Crystal record: Li4Mn3GaO8 (C2)

The starting structure is that of Li4Cr3AlO8 (C2), with Cr replaced by Mn, and Al replaced by Ga.

Method
VASP relaxed the atoms and the lattice in PBE+U, with PBE PAW potentials (Li_sv, O, Mn_pv, Ga_d), a 520 eV cutoff, Gaussian smearing of 0.05 eV, U = 3.9 eV on Mn d and 5×5×5 k-points along the computed cell's own vectors. r2SCAN was run once at that geometry, with no U, from the same starting spins. The spins are collinear and spin–orbit coupling is left out, so no moment has an orbital part. An atom's moment is the part within a sphere round it, so the atoms' moments needn't add up to the cell's. In a test, such moments on V to Ni lay typically 0.2 to 0.4 μB from measured ordered moments. In a test, a search of spin orders like the one below ended with antiparallel spins for three in four known antiferromagnets, and with parallel ones for seven in eight ferromagnets.

Computing times, on virtual CPUs of a shared Intel Xeon server
Method | k-points | Work | Runs | Total CPU time
PBE+U (VASP) | 5×5×5 | 1 cell of 16 atoms, relaxed | 6 | 76 min
r2SCAN (VASP) | 5×5×5 | 1 cell of 16 atoms, fixed geometry | 1 | 34 min
A total includes any relaxation, mostly from another method's geometry, and further runs for band edges, spin states, other properties or references, whose cells and meshes can differ.

A machine-learned potential finds that the relaxed structure, once disturbed, distorts and gains about 24 meV per atom or more. The PBE+U formation energy is against the pure elements, each relaxed by the same method but with no U on Mn. It includes the fitted corrections of Wang et al. (2021) that the Materials Project uses: −0.687 eV for each O and −1.668 eV for each Mn. In a test on known compounds, such values lay typically 0.05 eV per atom from measured enthalpies, and over 0.18 in one case of ten. It doesn't show whether the crystal is stable against other compounds.

Structure
The crystal is monoclinic (C2). Its 16-atom cell in JSON:
{"lattice_angstrom": [[5.3136, -2.9289, -0.1857], [5.3136, 2.9289, -0.1857], [-1.897, 0.0, 4.9387]], "species": ["Li", "Li", "Li", "Li", "O", "O", "O", "O", "O", "O", "O", "O", "Mn", "Mn", "Mn", "Ga"], "fractional": [[0.5056, 0.0113, 0.9853], [0.9887, 0.4944, 0.0147], [0.7475, 0.7394, 0.5117], [0.2606, 0.2525, 0.4883], [0.8779, 0.8997, 0.2422], [0.1003, 0.1221, 0.7578], [0.6347, 0.6095, 0.7351], [0.3905, 0.3653, 0.2649], [0.1518, 0.644, 0.7428], [0.6258, 0.1372, 0.7691], [0.356, 0.8482, 0.2572], [0.8628, 0.3742, 0.2309], [0.7486, 0.2514, 0.5], [0.5033, 0.4967, 0.0], [0.2526, 0.7474, 0.5], [0.993, 0.007, 0.0]]}

Spin moments in μB, in the same order of atoms:
PBE+U: 0.00 0.00 0.00 0.00 0.05 0.05 0.10 0.10 −0.07 −0.07 −0.07 −0.07 −3.85 3.86 3.83 0.02
r2SCAN: 0.00 0.00 0.00 0.00 0.04 0.04 0.12 0.12 −0.04 −0.06 −0.04 −0.06 −3.71 3.73 3.70 0.02

Results
Net spin moment of the 16-atom cell: PBE+U gives 4.00 μB, r2SCAN gives 4.00 μB
Formation energy: PBE+U gives −2.164 eV/atom
Volume: PBE+U gives 9.48 Å³ per atom

In PBE+U the state given has antiparallel spins that don't cancel, and a gap at the computed k-points. Its spins started with sizes of 5 μB on Mn. The crystal was first relaxed from a start with parallel spins, and two other patterns of signs were then tried at that geometry. The lower lay 3 meV per atom of Mn below the first state, so it was relaxed in its turn and is the one given. The first had parallel spins, with a net moment of 12.00 μB for this cell. So small a difference leaves the true order open. The relaxation kept the symmetry of the atoms and their starting spins. Any distortions of under 0.02 Å were then averaged out.